Relaxed structures: AgAlGeO4

In AgAlGeO4, every Ge atom was replaced by Si, Ti, Sn or Pb. Each began in the structure of AgAlGeO4, and the atoms and the lattice relaxed within its symmetry.

AgAlSiO4 (I-4), relaxed in r2SCAN (VASP):
{"group": "I-4", "cell": {"a": 4.993, "c": 23.007}, "sites": [["Ag", "2a", 0, 0, 0], ["Ag", "4e", 0, 0, 0.3173], ["Al", "2d", 0, 0.5, 0.75], ["Al", "4e", 0, 0, 0.1634], ["O", "8g", 0.1072, 0.7442, 0.4628], ["O", "8g", 0.1181, 0.7498, 0.115], ["O", "8g", 0.1395, 0.7437, 0.7959], ["Si", "2b", 0, 0, 0.5], ["Si", "4f", 0, 0.5, 0.0809]]}

AgAlSiO4 (I-4), relaxed in PBEsol (VASP):
{"group": "I-4", "cell": {"a": 4.959, "c": 23.167}, "sites": [["Ag", "2a", 0, 0, 0], ["Ag", "4e", 0, 0, 0.316], ["Al", "2d", 0, 0.5, 0.75], ["Al", "4e", 0, 0, 0.1631], ["O", "8g", 0.115, 0.744, 0.4628], ["O", "8g", 0.1257, 0.7503, 0.115], ["O", "8g", 0.1462, 0.7431, 0.7961], ["Si", "2b", 0, 0, 0.5], ["Si", "4f", 0, 0.5, 0.0809]]}

AgAlTiO4 (I-4), relaxed in PBEsol (VASP):
{"group": "I-4", "cell": {"a": 4.997, "c": 25.078}, "sites": [["Ag", "2a", 0, 0, 0], ["Ag", "4e", 0, 0, 0.3128], ["Al", "2d", 0, 0.5, 0.75], ["Al", "4e", 0, 0, 0.1721], ["O", "8g", 0.1418, 0.7548, 0.128], ["O", "8g", 0.15, 0.7435, 0.7915], ["O", "8g", 0.1577, 0.7447, 0.4591], ["Ti", "2b", 0, 0, 0.5], ["Ti", "4f", 0, 0.5, 0.0886]]}

AgAlSnO4 (I-4), relaxed in PBEsol (VASP):
{"group": "I-4", "cell": {"a": 5.085, "c": 25.413}, "sites": [["Ag", "2a", 0, 0, 0], ["Ag", "4e", 0, 0, 0.309], ["Al", "2d", 0, 0.5, 0.75], ["Al", "4e", 0, 0, 0.1759], ["O", "8g", 0.1537, 0.7463, 0.7887], ["O", "8g", 0.1754, 0.7732, 0.1349], ["O", "8g", 0.179, 0.7371, 0.456], ["Sn", "2b", 0, 0, 0.5], ["Sn", "4f", 0, 0.5, 0.0962]]}

AgAlPbO4 (I-4), relaxed in PBEsol (VASP):
{"group": "I-4", "cell": {"a": 4.99, "c": 27.555}, "sites": [["Ag", "2a", 0, 0, 0], ["Ag", "4e", 0, 0, 0.3062], ["Al", "2d", 0, 0.5, 0.75], ["Al", "4e", 0, 0, 0.1797], ["O", "8g", 0.1573, 0.749, 0.7857], ["O", "8g", 0.1895, 0.7664, 0.1443], ["O", "8g", 0.2098, 0.734, 0.4536], ["Pb", "2b", 0, 0, 0.5], ["Pb", "4f", 0, 0.5, 0.0985]]}

AgAlSiO4 (I-4), held on the lattice of AgAlGeO4, relaxed in r2SCAN (VASP):
{"group": "I-4", "cell": {"a": 5.087, "c": 23.233}, "sites": [["Ag", "2a", 0, 0, 0], ["Ag", "4e", 0, 0, 0.314], ["Al", "2d", 0, 0.5, 0.75], ["Al", "4e", 0, 0, 0.1632], ["O", "8g", 0.0963, 0.7436, 0.4632], ["O", "8g", 0.1049, 0.749, 0.1149], ["O", "8g", 0.1314, 0.7433, 0.7958], ["Si", "2b", 0, 0, 0.5], ["Si", "4f", 0, 0.5, 0.0804]]}

AgAlSiO4 (I-4), held on the lattice of AgAlGeO4, relaxed in PBEsol (VASP):
{"group": "I-4", "cell": {"a": 5.045, "c": 23.387}, "sites": [["Ag", "2b", 0, 0, 0.5], ["Ag", "4e", 0, 0, 0.187], ["Al", "2c", 0, 0.5, 0.25], ["Al", "4e", 0, 0, 0.3369], ["O", "8g", 0.1053, 0.7431, 0.9633], ["O", "8g", 0.1135, 0.7495, 0.615], ["O", "8g", 0.1398, 0.7421, 0.2962], ["Si", "2a", 0, 0, 0], ["Si", "4f", 0, 0.5, 0.5805]]}
